Crystal record: AlZrN2 (R-3m)

AlZrN2 was derived from TiMoN2 (R-3m; itself made from TiN by substitution) by replacing Ti by Al, then replacing Mo by Zr.

How was it computed?
PBEsol: plane-wave DFT (VASP), gave the structure
PET-MAD-S 1.6: machine-learned potential, relaxed for itself

Computing times, on virtual CPUs of a shared server
Method | k-points | One run
PBEsol (VASP) | 16×16×16 | 2.5 min on 1 CPU
PET-MAD-S 1.6 | n/a | under 1 s on 1 CPU
One run is the wall time to compute the 4-atom cell from scratch, at fixed geometry with those k-points, plus any analysis of its bands, orbitals and charges, which differs between methods.

The density of states is a broadened average over interpolated bands, and can be 20% or more from the value at the Fermi level itself. The Fermi velocity is from interpolated bands, which at times puts it 10 to 20% too low.

Where are the atoms?
The crystal is trigonal (R-3m). Its primitive cell in POSCAR format:
AlZrN2
1.0
1.514 2.6223 0
-1.514 2.6223 0
0 -1.7482 5.1095
N Al Zr
2 1 1
Direct
0.7608 0.7608 0.2824
0.2392 0.2392 0.7176
0.5 0.5 0.5
0 0 0

What does the calculation predict?
Property | PBEsol | PET-MAD-S 1.6
Formation energy (eV/atom) | −1.475 | −1.498
Volume per atom (Å³) | 10.14 | 10.27
Bulk modulus (GPa) | n/a | 239
Density of states at E_F (states/eV per atom) | 0.25 | n/a
Mean Fermi velocity (10⁵ m/s) | 6.8 | n/a

It has no band gap in PBEsol, and the states at the Fermi level are mainly Zr d and N p.

What is known of its stability?
At 0 K, PET-MAD-S 1.6 finds no imaginary vibration in a supercell of 32 atoms.